Computed properties of Zr3Nb3C4 (C2)

Zr3Nb3C4 was modelled from Zr3Mo3C4 (C2; itself made from Zr3N2 by substitution) by replacing Mo by Nb.

r2SCAN: meta-GGA DFT, gave the structure
HSE06: hybrid DFT, relaxed for itself

Computing times, on virtual CPUs of a shared AMD EPYC server
Method | k-points | One run
r2SCAN | 7×7×6 | 1.9 min on 1 CPU
r2SCAN+D3(BJ)-ATM | 7×7×6 | 81 s on 1 CPU
HSE06 | 7×7×6 | 86 s on 6 CPUs
One run is the wall time to compute the 10-atom cell from scratch, at fixed geometry with those k-points, plus any analysis of its bands, orbitals and charges, which differs between methods.

The formation energy's elemental references include diamond-cubic C. The resistivity is only the part that phonons cause in a perfect, ordered crystal, by the Boltzmann equation with harmonic phonons and no thermal expansion. In tests, half of 74 compounds measured 1.1 to 2 times r2SCAN's value, or 1.2 to 2.1 times PBEsol's, in part from their defects. A quarter measured more, carbides often several times as much, and a few about a third less than was computed. With a mean free path under about 3 nm a real metal's resistivity begins to saturate. That is left out, and may be why PBEsol puts titanium's and vanadium's about 25% high. Vanadium's is 60% high in r2SCAN, which makes its coupling too strong. The mean over directions is the inverse of the mean conductivity, and is near a polycrystal's value. HSE06 tends to make a metal's bands too wide and its moments too large, so a GGA is often nearer to measurement.

The crystal is monoclinic (C2). Its primitive cell in POSCAR format:
Zr3Nb3C4
1.0
4.8722 -2.81 -0.0033
4.8722 2.81 -0.0033
-3.2516 0 5.172
C Zr Nb
4 3 3
Direct
0.3328 0.8324 0.2641
0.1676 0.6672 0.7359
0.847 0.3464 0.7745
0.6536 0.153 0.2255
0.0726 0.2522 0.4956
0.7478 0.9274 0.5044
0.576 0.424 0
0.4291 0.5709 0.5
0.2482 0.0747 0.002
0.9253 0.7518 0.998

Method | Formation energy (eV/atom) | Volume per atom (Å³) | Resistivity from phonons at 300 K (mean over directions), in μΩ cm
r2SCAN | −0.693 | 14.16 | 98.2
HSE06 | −0.690 | 13.93 | n/a

It has no band gap in r2SCAN, and the states at the Fermi level are mainly Nb d and Zr d. It has none in HSE06 either. PBEsol in a DFT program disagrees on the resistivity from phonons at 300 K (mean over directions), giving 70.8 μΩ cm.

At 0 K, r2SCAN finds no imaginary vibration in a supercell of 80 atoms.